Monoclinic Cd2Sn2AsP3 from first principles

This crystal was derived from CdSnAs2 (I-42d) by replacing 75% of the As by P in an ordered pattern, then rearranging the Cd and Sn atoms into a pattern of space group Cm.

How was it computed?
Structure relaxed by r2SCAN in our DFT code. Also run on that structure: the hybrid HSE03 (our DFT code). Relaxed separately: PBE (our DFT code).

Computing times, on virtual CPUs of a shared Intel Xeon (Granite Rapids) server
Method | k-points | One run
r2SCAN (our DFT code) | 4×4×3 | 3.4 min on 2 CPUs
r2SCAN (VASP) | 4×4×3 | not given
PBE (our DFT code) | 4×4×3 | 3 min on 2 CPUs
r2SCAN+D3(BJ) (our DFT code) | 4×4×3 | 3.7 min on 2 CPUs
HSE03 (our DFT code) | 2×2×2 | 21 min on 1 CPU
One run is the wall time to compute the 16-atom cell from scratch, at fixed geometry with those k-points, plus any analysis of its bands, orbitals and charges, which differs between methods.

The formation energy's elemental references include orthorhombic P.

What does the calculation predict?
Band gap (eV): r2SCAN gives 0.00, HSE03 gives 0.18, PBE gives 0.00
Formation energy (eV/atom): r2SCAN gives −0.152, PBE gives −0.098
Volume per atom (Å³): r2SCAN gives 26.34, PBE gives 27.11

It has no band gap in r2SCAN.

What is known of its stability?
At 0 K, the machine-learned potential PET-OMAD-S finds no imaginary vibration at the zone centre. In r2SCAN another ordering, of space group P1, lies 30 meV/atom lower.

Where are the atoms?
The crystal is monoclinic (Cm). Its primitive cell in fractional coordinates:
a, b, c = 7.254, 7.254, 8.46 Å; α, β, γ = 89.88°, 89.88°, 71.17°
P 0.1343 0.6169 0.9911
P 0.6325 0.1194 0.4927
P 0.6327 0.6277 0.7417
P 0.1225 0.1175 0.2515
P 0.6219 0.1293 0.9911
P 0.1245 0.6274 0.4927
As 0.627 0.622 0.2373
As 0.1282 0.1232 0.7491
Cd 0.5008 0.4958 0.4909
Cd 0.9954 0.9903 0.0129
Cd 0.006 0.4848 0.2423
Cd 0.4898 0.001 0.2423
Sn 0.5167 0.0046 0.742
Sn 0.0096 0.5117 0.742
Sn 0.5039 0.4989 0.9897
Sn 0.0019 0.9968 0.4896